Relaxed structures: La2ScAlO6

In La2ScAlO6, every Al atom was replaced by Ti, Fe or Y. Each began in the structure of La2ScAlO6, and the atoms and the lattice relaxed within its symmetry.

La2ScTiO6 (P4/mmm), unstable to distortion according to a learned potential, relaxed in LDA (GPAW):
{"group": "P4/mmm", "cell": {"a": 3.93, "c": 7.87}, "sites": [["La", "2h", 0.5, 0.5, 0.2494], ["O", "2e", 0, 0.5, 0.5], ["O", "2f", 0, 0.5, 0], ["O", "2g", 0, 0, 0.2562], ["Sc", "1a", 0, 0, 0], ["Ti", "1b", 0, 0, 0.5]]}

La2ScYO6 (P4/mmm), unstable to distortion according to a learned potential, relaxed in LDA (GPAW):
{"group": "P4/mmm", "cell": {"a": 4.116, "c": 8.184}, "sites": [["La", "2h", 0.5, 0.5, 0.2411], ["O", "2e", 0, 0.5, 0.5], ["O", "2f", 0, 0.5, 0], ["O", "2g", 0, 0, 0.2397], ["Sc", "1a", 0, 0, 0], ["Y", "1b", 0, 0, 0.5]]}

La2ScFeO6 (P4/mmm), held on the lattice of La2ScAlO6, spin-polarized, relaxed in LDA (GPAW):
{"group": "P4/mmm", "cell": {"a": 3.891, "c": 7.663}, "sites": [["Fe", "1b", 0, 0, 0.5], ["La", "2h", 0.5, 0.5, 0.2583], ["O", "2e", 0, 0.5, 0.5], ["O", "2f", 0, 0.5, 0], ["O", "2g", 0, 0, 0.2616], ["Sc", "1a", 0, 0, 0]]}
